Ti2TaAl5 (I4/mmm)

The starting structure is a calculated one from the Alexandria database (agm002329065).

How was it computed?
We optimised the atoms and lattice with plane-wave r2SCAN in VASP, keeping the symmetry. For comparison we relaxed it with PBEsol (VASP).

Computing times, on virtual CPUs of a shared Intel Xeon server
Method | k-points | One run
r2SCAN (VASP) | 10×10×10 | not given
PBEsol (VASP) | 10×10×10 | not given
SCAN+rVV10 (VASP) | 10×10×10 | not given
SCAN (VASP) | 10×10×10 | not given
HSE06 (VASP) | 8×8×8 | not given
PBEsol+DMFT (w2dynamics) | 10×10×10 | 5.5 min on 8 CPUs
One run is the wall time to compute the 8-atom cell from scratch, at fixed geometry with those k-points, plus any analysis of its bands, orbitals and charges, which differs between methods. HSE06 (VASP) takes its exact exchange from every second k-point along each axis. DMFT's k-points and times are for primitive cells, which can have fewer atoms, and one run covers its bands and all the iterations of its loop.

The thermal expansion is from quasi-harmonic theory to first order, for the perfect crystal. Against 74 measured crystals, r2SCAN's mean coefficient was typically 10% off, and one time in ten 30% or more. PBEsol's was no worse, at 9% and 21%. The phonons were computed in supercells, with k-meshes of their own and a smearing of 0.3 eV. The learned potential's expansion is only a rough guide: typically 10% off PBEsol's, and at times a third or more. A metal's electrons add a small part, which the learned potential leaves out. The heat capacity is that of harmonic phonons and any free electrons at the static lattice, with the work of expansion. Against 65 measured crystals, the heat capacity in r2SCAN or PBEsol was typically 1.5% off, and one time in ten 5% or more.

What does the calculation predict?
Property | Method and value
Formation energy (eV/atom) | r2SCAN gives −0.382, PBEsol gives −0.340
Volume per atom (Å³) | r2SCAN gives 15.81, PBEsol gives 15.66
Mean linear thermal expansion coefficient at 300 K (10⁻⁶/K) | r2SCAN gives 8.96, PBEsol gives 9.63
Heat capacity at constant pressure at 300 K (J/(K·mol of atoms)) | r2SCAN gives 22.6, PBEsol gives 22.8

It has no band gap in r2SCAN, and the states at the Fermi level are mainly Ti d and Ta d. It has none in HSE06 either. The force field EAM disagrees on the volume per atom, giving 17.02 Å³. Dynamical mean-field theory (PBEsol+DMFT in w2dynamics; U = 3.7 eV and J = 0.57 eV on Ti d) describes the paramagnet at 600 K. Such results depend on U and J. The paramagnet is a Fermi liquid. It has a mass enhancement of 1.2 and no large unscreened d moment.

What is known of its stability?
At 0 K, r2SCAN finds no imaginary vibration at the zone centre.

Where are the atoms?
data_Ti2TaAl5
_symmetry_space_group_name_H-M 'I4/mmm'
_symmetry_Int_Tables_number 139
_cell_length_a 3.93
_cell_length_b 3.93
_cell_length_c 16.374
_cell_angle_alpha 90
_cell_angle_beta 90
_cell_angle_gamma 90
loop_
_atom_site_label
_atom_site_fract_x
_atom_site_fract_y
_atom_site_fract_z
Al1 0 0 0.5
Al2 0 0.5 0.1267
Ti1 0 0 0.2446
Ta1 0 0 0